Relaxed structures: Be2CdHgTe4

One point defect at a time was put into Be2CdHgTe4: Te vacancy; Hg vacancy. The perfect cell has 40 atoms. Its lattice was held, and the atoms relaxed.

A neutral Te vacancy in Be2CdHgTe4 (I-4), 40-atom cell, relaxed in r2SCAN:
39
Lattice="-9.246 3.082 5.9313 -3.082 -9.246 5.9313 9.246 -3.082 5.9313" pbc="T T T"
Cd -0.083 -2.978 3.04
Be -3.093 0.101 3.077
Te -1.919 -4.595 4.448
Te -4.338 -1.527 4.498
Hg 0.866 -1.046 4.945
Hg -0.019 -6.143 5.818
Be -3.098 -9.222 5.944
Hg -6.229 0.018 5.925
Be -3.087 -3.048 6.03
Be 3.322 -3.432 6.299
Te -1.46 -1.779 7.313
Te -1.624 -7.911 7.442
Te -4.665 -4.274 7.479
Te 1.482 -4.344 7.479
Te 7.667 -4.223 7.459
Te -7.775 -1.759 7.522
Te 4.578 -1.8 7.49
Be 0.21 -8.832 8.618
Cd -3.001 -0.017 8.831
Be -6.226 -3.05 8.948
Be -0.104 -3.007 8.909
Cd 3.073 -6.18 8.981
Cd -3.232 -6.155 9.064
Te 4.938 -10.771 10.367
Te -7.424 -4.653 10.365
Te -1.268 -4.593 10.395
Te -4.951 -1.468 10.373
Te 1.192 -1.497 10.385
Te 1.176 -7.682 10.475
Te -4.878 -7.818 10.554
Be -6.156 -6.196 11.831
Hg 3.131 -9.256 11.894
Hg -3.081 -3.06 11.919
Be -0.114 -6.104 11.969
Te -1.701 -7.485 13.165
Te -7.729 -7.366 13.375
Te -4.674 -4.911 13.359
Be -3.063 -6.192 14.745
Cd -0.142 -9.118 14.774

A neutral Te vacancy in Be2CdHgTe4 (I-4), 40-atom cell, relaxed in PBEsol:
39
Lattice="-9.1417 3.0472 5.8864 -3.0472 -9.1417 5.8864 9.1417 -3.0472 5.8864" pbc="T T T"
Cd -0.125 -2.972 2.984
Be -3.067 0.097 3.078
Te -1.897 -4.566 4.428
Te -4.3 -1.519 4.466
Hg 1.125 -0.775 4.626
Hg -0.005 -6.097 5.813
Be -3.072 -9.105 5.906
Hg -6.136 0.038 5.91
Be -3.033 -3.004 5.977
Be 3.316 -3.393 6.239
Te -1.351 -1.723 7.154
Te -1.625 -7.817 7.396
Te 1.471 -4.284 7.412
Te -4.597 -4.218 7.423
Te 7.566 -4.161 7.414
Te 4.541 -1.769 7.446
Te -7.675 -1.745 7.471
Cd -2.934 -0.038 8.695
Be -0.037 -8.929 8.784
Be -0.095 -2.958 8.819
Cd 3.016 -6.117 8.908
Be -6.145 -3.025 8.892
Cd -3.222 -6.094 9.008
Te 4.868 -10.653 10.284
Te -7.34 -4.621 10.292
Te -1.25 -4.538 10.301
Te -4.86 -1.458 10.274
Te 1.176 -1.482 10.315
Te 1.136 -7.588 10.407
Te -4.82 -7.757 10.529
Hg 3.08 -9.129 11.793
Be -6.121 -6.136 11.786
Hg -3.049 -3.038 11.827
Be -0.103 -6.03 11.885
Te -1.704 -7.413 13.033
Te -4.631 -4.863 13.27
Te -7.692 -7.277 13.35
Be -3.034 -6.135 14.635
Cd -0.157 -9.013 14.659

A neutral Hg vacancy in Be2CdHgTe4 (I-4), 40-atom cell, relaxed in r2SCAN:
{"group": "I-4", "cell": {"a": 13.783, "c": 11.863}, "sites": [["Be", "2a", 0, 0, 0], ["Be", "2c", 0, 0.5, 0.25], ["Be", "8g", 0.1001, 0.8035, 0.7437], ["Be", "8g", 0.1018, 0.2978, 0.4975], ["Cd", "2d", 0, 0.5, 0.75], ["Cd", "8g", 0.0935, 0.803, 0.2589], ["Hg", "8g", 0.0998, 0.2993, 0.0006], ["Te", "8g", 0.0301, 0.1391, 0.8726], ["Te", "8g", 0.0384, 0.6692, 0.6239], ["Te", "8g", 0.0612, 0.632, 0.1281], ["Te", "8g", 0.0698, 0.1518, 0.3886], ["Te", "8g", 0.2296, 0.7407, 0.8716]]}

A neutral Hg vacancy in Be2CdHgTe4 (I-4), 40-atom cell, relaxed in PBEsol:
{"group": "I-4", "cell": {"a": 13.628, "c": 11.773}, "sites": [["Be", "2a", 0, 0, 0], ["Be", "2c", 0, 0.5, 0.25], ["Be", "8g", 0.1001, 0.804, 0.7433], ["Be", "8g", 0.1021, 0.2973, 0.4977], ["Cd", "2d", 0, 0.5, 0.75], ["Cd", "8g", 0.0926, 0.8032, 0.2595], ["Hg", "8g", 0.0994, 0.2995, 0.001], ["Te", "8g", 0.0302, 0.1391, 0.8724], ["Te", "8g", 0.0383, 0.6694, 0.6238], ["Te", "8g", 0.0619, 0.632, 0.1284], ["Te", "8g", 0.069, 0.1488, 0.3916], ["Te", "8g", 0.2296, 0.7409, 0.8711]]}
